Relaxed structures: NbMo

In NbMo, every Nb atom was replaced by Ti, V or Hf. Each began in the structure of NbMo, and the atoms and the lattice relaxed within its symmetry.

TiMo (Cmm2), relaxed in r2SCAN:
{"group": "Cmm2", "cell": {"a": 3.153, "b": 4.646, "c": 13.18}, "sites": [["Mo", "2a", 0, 0, 0.0031], ["Mo", "2a", 0, 0, 0.3335], ["Mo", "2b", 0, 0.5, 0.4943], ["Ti", "2a", 0, 0, 0.6588], ["Ti", "2b", 0, 0.5, 0.1655], ["Ti", "2b", 0, 0.5, 0.8448]]}

TiMo (Cmm2), relaxed in PBEsol:
{"group": "Cmm2", "cell": {"a": 3.122, "b": 4.587, "c": 13.12}, "sites": [["Mo", "2a", 0, 0, 0.003], ["Mo", "2a", 0, 0, 0.3331], ["Mo", "2b", 0, 0.5, 0.4949], ["Ti", "2a", 0, 0, 0.6591], ["Ti", "2b", 0, 0.5, 0.1658], ["Ti", "2b", 0, 0.5, 0.8441]]}

VMo (Cmm2), relaxed in r2SCAN:
{"group": "Cmm2", "cell": {"a": 3.078, "b": 4.42, "c": 12.712}, "sites": [["Mo", "2a", 0, 0, 0.3299], ["Mo", "2a", 0, 0, 0.9966], ["Mo", "2b", 0, 0.5, 0.5065], ["V", "2a", 0, 0, 0.6733], ["V", "2b", 0, 0.5, 0.1634], ["V", "2b", 0, 0.5, 0.8302]]}

VMo (Cmm2), relaxed in PBEsol:
{"group": "Cmm2", "cell": {"a": 3.055, "b": 4.376, "c": 12.67}, "sites": [["Mo", "2a", 0, 0, 0.3299], ["Mo", "2a", 0, 0, 0.9966], ["Mo", "2b", 0, 0.5, 0.5066], ["V", "2a", 0, 0, 0.6733], ["V", "2b", 0, 0.5, 0.1634], ["V", "2b", 0, 0.5, 0.8301]]}

HfMo (Cmm2), relaxed in r2SCAN:
{"group": "Cmm2", "cell": {"a": 3.285, "b": 4.914, "c": 13.719}, "sites": [["Hf", "2a", 0, 0, 0.6495], ["Hf", "2b", 0, 0.5, 0.1703], ["Hf", "2b", 0, 0.5, 0.8489], ["Mo", "2a", 0, 0, 0.0078], ["Mo", "2a", 0, 0, 0.3397], ["Mo", "2b", 0, 0.5, 0.4838]]}

HfMo (Cmm2), relaxed in PBEsol:
{"group": "Cmm2", "cell": {"a": 3.24, "b": 4.851, "c": 13.694}, "sites": [["Hf", "2a", 0, 0, 0.65], ["Hf", "2b", 0, 0.5, 0.1707], ["Hf", "2b", 0, 0.5, 0.8479], ["Mo", "2a", 0, 0, 0.0077], ["Mo", "2a", 0, 0, 0.3392], ["Mo", "2b", 0, 0.5, 0.4845]]}

VMo (Cmm2), held on the lattice of NbMo, relaxed in r2SCAN:
{"group": "Cmm2", "cell": {"a": 3.213, "b": 4.584, "c": 13.605}, "sites": [["Mo", "2a", 0, 0, 0.3311], ["Mo", "2a", 0, 0, 0.9982], ["Mo", "2b", 0, 0.5, 0.5035], ["V", "2a", 0, 0, 0.6709], ["V", "2b", 0, 0.5, 0.1648], ["V", "2b", 0, 0.5, 0.8314]]}

VMo (Cmm2), held on the lattice of NbMo, relaxed in PBEsol:
{"group": "Cmm2", "cell": {"a": 3.188, "b": 4.54, "c": 13.525}, "sites": [["Mo", "2a", 0, 0, 0.3312], ["Mo", "2a", 0, 0, 0.9982], ["Mo", "2b", 0, 0.5, 0.5036], ["V", "2a", 0, 0, 0.6707], ["V", "2b", 0, 0.5, 0.1649], ["V", "2b", 0, 0.5, 0.8315]]}
